Relaxed structures: Ta3MoSi2

In Ta3MoSi2, every Ta atom was replaced by Ti, Nb or W. Each began in the structure of Ta3MoSi2, and the atoms and the lattice relaxed within its symmetry.

Ta3MoSi2 (Fmm2), relaxed in PBEsol (VASP):
{"group": "Fmm2", "cell": {"a": 5.029, "b": 8.554, "c": 8.619}, "sites": [["Mo", "4a", 0, 0, 0.1687], ["Si", "8b", 0.25, 0.25, 0.2469], ["Ta", "4a", 0, 0, 0.8436], ["Ta", "8c", 0, 0.1629, 0.497]]}

Ti3MoSi2 (Fmm2), relaxed in PBEsol (VASP):
{"group": "Fmm2", "cell": {"a": 4.937, "b": 8.373, "c": 8.577}, "sites": [["Mo", "4a", 0, 0, 0.1553], ["Si", "8b", 0.25, 0.25, 0.2494], ["Ti", "4a", 0, 0, 0.8477], ["Ti", "8c", 0, 0.1595, 0.4991]]}

Nb3MoSi2 (Fmm2), relaxed in r2SCAN (VASP):
{"group": "Fmm2", "cell": {"a": 5.084, "b": 8.592, "c": 8.677}, "sites": [["Mo", "4a", 0, 0, 0.1678], ["Nb", "4a", 0, 0, 0.8423], ["Nb", "8c", 0, 0.163, 0.4976], ["Si", "8b", 0.25, 0.25, 0.2474]]}

Nb3MoSi2 (Fmm2), relaxed in PBEsol (VASP):
{"group": "Fmm2", "cell": {"a": 5.065, "b": 8.527, "c": 8.62}, "sites": [["Mo", "4a", 0, 0, 0.1665], ["Nb", "4a", 0, 0, 0.8433], ["Nb", "8c", 0, 0.162, 0.4977], ["Si", "8b", 0.25, 0.25, 0.2474]]}

W3MoSi2 (Fmm2), relaxed in PBEsol (VASP):
{"group": "Fmm2", "cell": {"a": 4.887, "b": 8.382, "c": 8.387}, "sites": [["Mo", "4a", 0, 0, 0.1611], ["Si", "8b", 0.25, 0.25, 0.2488], ["W", "4a", 0, 0, 0.8433], ["W", "8c", 0, 0.1587, 0.499]]}

W3MoSi2 (Fmm2), held on the lattice of Ta3MoSi2, relaxed in r2SCAN (VASP):
{"group": "Fmm2", "cell": {"a": 5.045, "b": 8.609, "c": 8.655}, "sites": [["Mo", "4a", 0, 0, 0.1614], ["Si", "8b", 0.25, 0.25, 0.2489], ["W", "4a", 0, 0, 0.8428], ["W", "8c", 0, 0.1591, 0.499]]}

W3MoSi2 (Fmm2), held on the lattice of Ta3MoSi2, relaxed in PBEsol (VASP):
{"group": "Fmm2", "cell": {"a": 5.029, "b": 8.554, "c": 8.619}, "sites": [["Mo", "4a", 0, 0, 0.161], ["Si", "8b", 0.25, 0.25, 0.2488], ["W", "4a", 0, 0, 0.8438], ["W", "8c", 0, 0.159, 0.4988]]}
